Crystal record: InAl3Sb3As (P1)

This crystal was built from InAl3Sb4 (Cm; itself made from AlSb by substitution) by replacing 25% of the Sb by As in an ordered pattern.

Our DFT code relaxed the cell in HSE06, with our DFT code's soft PAW datasets, plane waves to 420 eV, Gaussian smearing of 0.02 eV. That geometry also served for r2SCAN+SOC (our DFT code). A copy was also relaxed with r2SCAN (our DFT code).

Computing times, on virtual CPUs of a shared AMD EPYC server
Method | k-points | One run
HSE06 (our DFT code) | 3×3×3 | 1.8 min on 4 CPUs
r2SCAN (our DFT code) | 3×3×3 | 3.7 min on 1 CPU
r2SCAN+SOC (our DFT code) | 3×3×3 | 3.5 min on 4 CPUs
r2SCANh (VASP) | 2×2×2 | not given
One run is the wall time to compute the 16-atom cell from scratch, at fixed geometry with those k-points, plus any analysis of its bands, orbitals and charges, which differs between methods.

The crystal is triclinic (P1). Its primitive cell in POSCAR format:
InAl3Sb3As
1.0
7.1984 -2.1736 0.0054
-1.3036 4.346 7.4055
-1.303 -4.3461 7.4057
Al In Sb As
6 2 6 2
Direct
0.0098 0.9984 0.992
0.982 0.4955 0.506
0.0073 0.5148 0.9898
0.0024 0.993 0.512
0.5043 0.4949 0.7404
0.5056 0.0012 0.2502
0.5011 0.4954 0.2633
0.4868 0.0064 0.7468
0.1288 0.3765 0.8082
0.1272 0.8733 0.3133
0.1058 0.3694 0.3184
0.6375 0.8853 0.0628
0.6312 0.3749 0.0531
0.6287 0.8687 0.5603
0.1104 0.872 0.8135
0.631 0.3803 0.5701

Property | Method and value
Band gap (eV) | HSE06 gives 1.36, r2SCAN gives 1.08, r2SCAN+SOC gives 0.92
Formation energy (eV/atom) | HSE06 gives −0.315, r2SCAN gives −0.310
Volume per atom (Å³) | HSE06 gives 28.96, r2SCAN gives 29.04
Harmonic-mean hole mass (m_e) | HSE06 gives 0.19, r2SCAN gives 0.19

In HSE06 the gap is nearly direct in this ordered cell. PBEsol in our DFT code disagrees on the formation energy, giving −0.149 eV/atom. The machine-learned potential PET-OMat-S disagrees on the formation energy, giving −0.184 eV/atom.

Its HSE06 energy of mixing from InAl3Sb4 and InAl3As4 in the Cm structure is +19 meV/atom.